Ba2CuPd3Zn4 (C222)

Ba2CuPd3Zn4 was built from BaAg2Zn2 (I4/mmm) by replacing 75% of the Ag by Pd in an ordered pattern, then replacing Ag by Cu.

The geometry is from r2SCAN (our DFT code, 500 eV cutoff) under symmetry constraints. Values from the hybrid HSE06 (our DFT code), PBEsol (our DFT code) and the machine-learned potential PET-OMat-S follow a separate relaxation.

Computing times, on virtual CPUs of a shared Intel Xeon server
Method | k-points | One run
r2SCAN (our DFT code) | 6×6×5 | 4 min on 1 CPU
r2SCAN (VASP) | 6×6×5 | not given
PBEsol (our DFT code) | 6×6×5 | 2.3 min on 1 CPU
OFR2 (VASP) | 6×6×5 | not given
r2SCAN+SOC (our DFT code) | 6×6×5 | 4.4 min on 4 CPUs
HSE06 (our DFT code) | 6×6×5 | 1.9 min on 8 CPUs
HSE12s (our DFT code) | 6×6×5 | 2 min on 8 CPUs
PET-OMat-S | n/a | under 1 s on 1 CPU
One run is the wall time to compute the 10-atom cell from scratch, at fixed geometry with those k-points, plus any analysis of its bands, orbitals and charges, which differs between methods.

HSE06 tends to make a metal's bands too wide and its moments too large, so a GGA is often nearer to measurement. The density of states is a broadened average over interpolated bands, and can be 20% or more from the value at the Fermi level itself.

The crystal is orthorhombic (C222). Its primitive cell in extended XYZ format, in Å:
10
Lattice="-2.3264 2.3264 5.072 2.3264 -2.3264 5.072 4.4184 4.4184 0" pbc="T T T"
Zn 4.413 4.386 3.696
Zn 2.214 2.242 8.768
Zn 4.386 4.413 6.448
Zn 2.242 2.214 1.376
Pd -0.059 2.268 2.536
Pd 2.268 -0.059 2.536
Pd 2.151 4.477 2.536
Cu 4.477 2.151 2.536
Ba 0.018 0.018 0
Ba 2.191 2.191 5.072

At 0 K, PET-OMat-S finds a vibration that is very soft or unstable.

Method | Formation energy (eV/atom) | Volume per atom (Å³) | Density of states at E_F (states/eV per atom)
r2SCAN | −0.415 | 20.85 | 0.44
HSE06 | −0.468 | 21.58 | 0.37
PBEsol | −0.361 | 20.09 | 0.47
PET-OMat-S | −0.398 | 21.61 | n/a

It has no band gap in r2SCAN. It has none in HSE06 or HSE12s either.